Cu2In2O2SSe (P4mm)

Cu2In2O2SSe was built from Cu2Bi2O2SSe (P4mm) by replacing Bi by In.

How was it computed?
The geometry is from r2SCAN+D3(BJ) (VASP, 520 eV cutoff) under symmetry constraints. Single-point runs followed with the hybrid HSE06+D3(BJ) (VASP). Values from rev-vdW-DF2 (VASP) follow a separate relaxation.

Computing times, on virtual CPUs of a shared Intel Xeon server
Method | k-points | One run
r2SCAN+D3(BJ) (VASP) | 10×10×5 | not given
r2SCAN+D3(BJ) (GPAW) | 10×10×5 | 2.5 min on 8 CPUs
rev-vdW-DF2 (VASP) | 10×10×5 | not given
r2SCAN+D4 (VASP) | 10×10×5 | not given
HSE06+D3(BJ) (VASP) | 10×10×6 | not given
One run is the wall time to compute the 8-atom cell from scratch, at fixed geometry with those k-points, plus any analysis of its bands, orbitals and charges, which differs between methods. HSE06+D3(BJ) (VASP) takes its exact exchange from every second k-point along each axis.

A machine-learned potential finds that this structure, once disturbed, distorts and gains at least 119 meV per atom. The formation energy's elemental references include the S8 molecule. HSE06+D3(BJ) tends to make a metal's bands too wide and its moments too large, so a GGA is often nearer to measurement. The density of states is a broadened average over interpolated bands, and can be 20% or more from the value at the Fermi level itself.

What does the calculation predict?
Method | Formation energy (eV/atom) | Volume per atom (Å³) | Density of states at E_F (states/eV per atom)
r2SCAN+D3(BJ) | −0.836 | 15.18 | 0.19
HSE06+D3(BJ) | n/a | n/a | 0.08
rev-vdW-DF2 | −0.741 | 15.72 | 0.28

It has no band gap in r2SCAN+D3(BJ). It has none in HSE06+D3(BJ) either.

Where are the atoms?
The crystal is tetragonal (P4mm). Its primitive cell in extended XYZ format, in Å:
8
Lattice="3.8121 0 0 0 3.8121 0 0 0 8.3555" pbc="T T T"
O 1.906 0 1.146
O 0 1.906 1.146
S 1.906 1.906 6.89
Cu 1.906 0 5.578
Cu 0 1.906 5.578
Se 0 0 3.903
In 0 0 0.147
In 1.906 1.906 2.206